Relaxed structures: K2LiCrF6

In K2LiCrF6, one K atom in 8 was replaced by Na, Ba or Tl. All runs used one cell of 40 atoms, in which the atoms and the lattice relaxed.

Na substituting for K in K2LiCrF6 (Fm-3m), 1 in 8, spin-polarized, relaxed in r2SCAN (VASP):
{"group": "P-43m", "cell": {"a": 7.894}, "sites": [["Cr", "4e", 0.2482, 0.2482, 0.2482], ["F", "12i", 0.0059, 0.2461, 0.2461], ["F", "12i", 0.2487, 0.2487, 0.4914], ["K", "1b", 0.5, 0.5, 0.5], ["K", "3c", 0, 0.5, 0.5], ["K", "3d", 0, 0, 0.5], ["Li", "4e", 0.248, 0.248, 0.752], ["Na", "1a", 0, 0, 0]]}

Na substituting for K in K2LiCrF6 (Fm-3m), 1 in 8, spin-polarized, relaxed in PBEsol (VASP):
{"group": "P-43m", "cell": {"a": 7.906}, "sites": [["Cr", "4e", 0.2483, 0.2483, 0.2483], ["F", "12i", 0.0071, 0.2463, 0.2463], ["F", "12i", 0.2488, 0.2488, 0.4904], ["K", "1b", 0.5, 0.5, 0.5], ["K", "3c", 0, 0.5, 0.5], ["K", "3d", 0, 0, 0.5], ["Li", "4e", 0.248, 0.248, 0.752], ["Na", "1a", 0, 0, 0]]}

Ba substituting for K in K2LiCrF6 (Fm-3m), 1 in 8, spin-polarized, relaxed in r2SCAN (VASP):
{"group": "P-43m", "cell": {"a": 7.983}, "sites": [["Ba", "1a", 0, 0, 0], ["Cr", "4e", 0.2518, 0.2518, 0.2518], ["F", "12i", 0.0056, 0.2462, 0.2462], ["F", "12i", 0.2495, 0.2495, 0.4951], ["K", "1b", 0.5, 0.5, 0.5], ["K", "3c", 0, 0.5, 0.5], ["K", "3d", 0, 0, 0.5], ["Li", "4e", 0.255, 0.255, 0.745]]}

Ba substituting for K in K2LiCrF6 (Fm-3m), 1 in 8, spin-polarized, relaxed in PBEsol (VASP):
{"group": "P-43m", "cell": {"a": 7.984}, "sites": [["Ba", "1a", 0, 0, 0], ["Cr", "4e", 0.251, 0.251, 0.251], ["F", "12i", 0.006, 0.2452, 0.2452], ["F", "12i", 0.2493, 0.2493, 0.4936], ["K", "1b", 0.5, 0.5, 0.5], ["K", "3c", 0, 0.5, 0.5], ["K", "3d", 0, 0, 0.5], ["Li", "4e", 0.2556, 0.2556, 0.7444]]}

Tl substituting for K in K2LiCrF6 (Fm-3m), 1 in 8, spin-polarized, relaxed in r2SCAN (VASP):
{"group": "P-43m", "cell": {"a": 7.96}, "sites": [["Cr", "4e", 0.2518, 0.2518, 0.2518], ["F", "12i", 0.01, 0.2545, 0.2545], ["F", "12i", 0.2515, 0.2515, 0.4927], ["K", "1b", 0.5, 0.5, 0.5], ["K", "3c", 0, 0.5, 0.5], ["K", "3d", 0, 0, 0.5], ["Li", "4e", 0.2527, 0.2527, 0.7473], ["Tl", "1a", 0, 0, 0]]}

Tl substituting for K in K2LiCrF6 (Fm-3m), 1 in 8, spin-polarized, relaxed in PBEsol (VASP):
{"group": "P-43m", "cell": {"a": 7.967}, "sites": [["Cr", "4e", 0.2516, 0.2516, 0.2516], ["F", "12i", 0.0108, 0.254, 0.254], ["F", "12i", 0.2512, 0.2512, 0.4915], ["K", "1b", 0.5, 0.5, 0.5], ["K", "3c", 0, 0.5, 0.5], ["K", "3d", 0, 0, 0.5], ["Li", "4e", 0.2515, 0.2515, 0.7485], ["Tl", "1a", 0, 0, 0]]}
